Computed properties of ZrCoNi2Al4 (P4/mmm)

This crystal was built from TiCoNi2Al4 (P4/mmm; itself made from NiAl by substitution) by replacing Ti by Zr.

Method
Structure relaxed by r2SCAN in the program VASP. Also run on that structure: the hybrid HSE06 (VASP) and RPA@r2SCAN (VASP). Relaxed separately: the machine-learned potential PET-OMat-S.

Computing times, on virtual CPUs of a shared Intel Xeon server
Method | k-points | One run
r2SCAN (VASP) | 9×9×6 | not given
LAK (VASP) | 9×9×6 | not given
MS-B86bl (VASP) | 9×9×6 | not given
HSE06 (VASP) | 8×8×6 | not given
RPA@r2SCAN (VASP) | n/a | not given
PET-OMat-S | n/a | under 1 s on 1 CPU
PBEsol+DMFT (w2dynamics) | 10×10×6 | 8.4 min on 8 CPUs
One run is the wall time to compute the 8-atom cell from scratch, at fixed geometry with those k-points, plus any analysis of its bands, orbitals and charges, which differs between methods. HSE06 (VASP) takes its exact exchange from every second k-point along each axis. The RPA's time for a cell covers about twenty starts of its program, on the primitive cell and several k-meshes, which count as one run. DMFT's k-points and times are for primitive cells, which can have fewer atoms, and one run covers its bands and all the iterations of its loop.

The properties listed below are for a state with no moment on Co or Ni. The RPA's numerical error is about 5 meV per atom in a crystal with a clear gap and 15 in one without, or at times three times that, so it doesn't resolve smaller differences. Its formation energies count from magnetic elements whose own energies can be 0.1 to 0.2 eV per atom off. HSE06 tends to make a metal's bands too wide and its moments too large, so a GGA is often nearer to measurement. The density of states is a broadened average over interpolated bands, and can be 20% or more from the value at the Fermi level itself.

Structure
Tetragonal, P4/mmm (No. 123), with a = 4.003 Å, c = 6.787 Å
Al 4i (0, 1/2, 0.287)
Zr 1c (1/2, 1/2, 0)
Co 1a (0, 0, 0)
Ni 1b (0, 0, 1/2), 1d (1/2, 1/2, 1/2)

Properties
Property | Method and value
Formation energy (eV/atom) | r2SCAN gives −0.478, RPA@r2SCAN gives −0.454, PET-OMat-S gives −0.486
Volume per atom (Å³) | r2SCAN gives 13.59, PET-OMat-S gives 13.94
Bulk modulus (GPa) | PET-OMat-S gives 133
Density of states at E_F (states/eV per atom) | r2SCAN gives 0.48, HSE06 gives 0.23

It has no band gap in r2SCAN, and the states at the Fermi level are mainly Co d, Ni d and Zr d. It has none in HSE06 either. Dynamical mean-field theory (PBEsol+DMFT in w2dynamics; U = 7.3 eV and J = 0.88 eV on Co d; U = 8.5 eV and J = 0.93 eV on Ni d) describes the paramagnet at 600 K. Such results depend on U and J. The paramagnet is a Fermi liquid. It has a mass enhancement of 1.3 and no large unscreened d moment.

Stability
At 0 K, PET-OMat-S finds no imaginary vibration in a supercell of 64 atoms.